Relaxed structures: Mo3Co3Ge2Si

In Mo3Co3Ge2Si, every Co atom was replaced by Ni, Ru or Ir. Each began in the structure of Mo3Co3Ge2Si, and the atoms and the lattice relaxed within its symmetry.

Mo3Ir3Ge2Si (P-6), held on the lattice of Mo3Co3Ge2Si, relaxed in PBEsol (GPAW):
{"group": "P-6", "cell": {"a": 6.02, "c": 3.696}, "sites": [["Ge", "1b", 0, 0, 0.5], ["Ge", "1c", "1/3", "2/3", 0], ["Ir", "3j", 0.2615, 0.0067, 0], ["Mo", "3k", 0.4186, 0.4139, 0.5], ["Si", "1e", "2/3", "1/3", 0]]}
